Trigonal Ni2CrTaO6 from first principles

This crystal was modelled from Ni2FeTaO6 (R3) by replacing Fe by Cr.

Our DFT code relaxed the cell in r2SCAN, with our DFT code's soft PAW datasets, plane waves to 500 eV, Gaussian smearing of 0.1 eV. That geometry also served for the hybrid HSE06 (our DFT code). A copy was also relaxed with PBEsol (our DFT code).

Computing times, on virtual CPUs of a shared AMD EPYC server
Method | k-points | One run
r2SCAN (our DFT code) | 8×8×8 | 4.5 min on 1 CPU
r2SCAN (VASP) | 8×8×8 | not given
PBEsol (our DFT code) | 8×8×8 | 2.7 min on 1 CPU
OFR2 (VASP) | 8×8×8 | not given
DD-RSH-CAM (our DFT code) | 5×5×5 | 61 s on 4 CPUs
HSE06 (our DFT code) | 8×8×8 | 98 s on 12 CPUs
HSE06 (VASP) | 5×5×5 | not given
PBEsol+DMFT (w2dynamics) | 8×8×8 | not given
One run is the wall time to compute the 10-atom cell from scratch, at fixed geometry with those k-points, plus any analysis of its bands, orbitals and charges, which differs between methods. One run of DD-RSH-CAM (our DFT code) leaves out the run for its permittivity. DMFT's k-points and times are for primitive cells, which can have fewer atoms, and one run covers its bands and all the iterations of its loop.

Bulk Ni2CrTaO6 was computed with one antiparallel order, which can lower its symmetry. At its relaxed geometry under PBEsol, the parallel order ends about 110 meV per magnetic atom higher, and no other order was tried.

The crystal is trigonal (R3). Its primitive cell in fractional coordinates:
a, b, c = 5.473, 5.473, 5.473 Å; α, β, γ = 54.87°, 54.87°, 54.87°
O 0.0788 0.4145 0.696
O 0.4145 0.696 0.0788
O 0.696 0.0788 0.4145
O 0.9167 0.579 0.194
O 0.579 0.194 0.9167
O 0.194 0.9167 0.579
Cr 0.3017 0.3017 0.3017
Ni 0.997 0.997 0.997
Ni 0.5014 0.5014 0.5014
Ta 0.7993 0.7993 0.7993

Ta has 6 O at 1.94 to 2.06 Å; Cr has 6 O at 1.95 to 2.04 Å; Ni has 6 O at 2.02 to 2.14 Å.

Property | r2SCAN | HSE06 | PBEsol
Band gap (eV) | 2.17 | 3.96 | 0.62
Formation energy (eV/atom) | −2.148 | n/a | −1.758
Spin moment per atom (μB) | 0.30 | 0.30 | 0.30
Volume per atom (Å³) | 10.21 | n/a | 9.96
Harmonic-mean hole mass (m_e) | n/a | n/a | 3.62

In r2SCAN the valence edge is mainly Cr d and O p; the conduction edge is mainly Ni d and Ta d. The hybrid DD-RSH-CAM in our DFT code disagrees on the band gap, giving 5.08 eV. Dynamical mean-field theory (PBEsol+DMFT in w2dynamics; U = 5.7 eV and J = 0.7 eV on Cr d; U = 8.9 eV and J = 0.93 eV on Ni d; a static U of 8 eV on O p) describes the paramagnet at 600 K. Such results depend on U and J, and a gap is typically 0.6 eV off. The paramagnet is an insulator, whose states are 70% Cr and Ni d just below the gap and 52% just above. It has a gap of about 2.8 eV and unscreened d moments of up to 2.9 μB.

At 0 K, the machine-learned potential PET-OMat-S finds no imaginary vibration in a supercell of 80 atoms.